Relaxed structures: Fe2PtNi

In Fe2PtNi, every Ni atom was replaced by Co or Pd. Each began in the structure of Fe2PtNi, and the atoms and the lattice relaxed within its symmetry.

Fe2PtCo (Pmmm), spin-polarized, relaxed in PBE (VASP):
{"group": "Pmmm", "cell": {"a": 2.739, "b": 3.432, "c": 5.44}, "sites": [["Co", "1f", 0.5, 0.5, 0], ["Fe", "2q", 0, 0, 0.2299], ["Pt", "1h", 0.5, 0.5, 0.5]]}

Fe2PtPd (Pmmm), held on the lattice of Fe2PtNi, spin-polarized, relaxed in PBE (VASP):
{"group": "Pmmm", "cell": {"a": 2.648, "b": 3.672, "c": 5.23}, "sites": [["Fe", "2q", 0, 0, 0.2501], ["Pd", "1f", 0.5, 0.5, 0], ["Pt", "1h", 0.5, 0.5, 0.5]]}
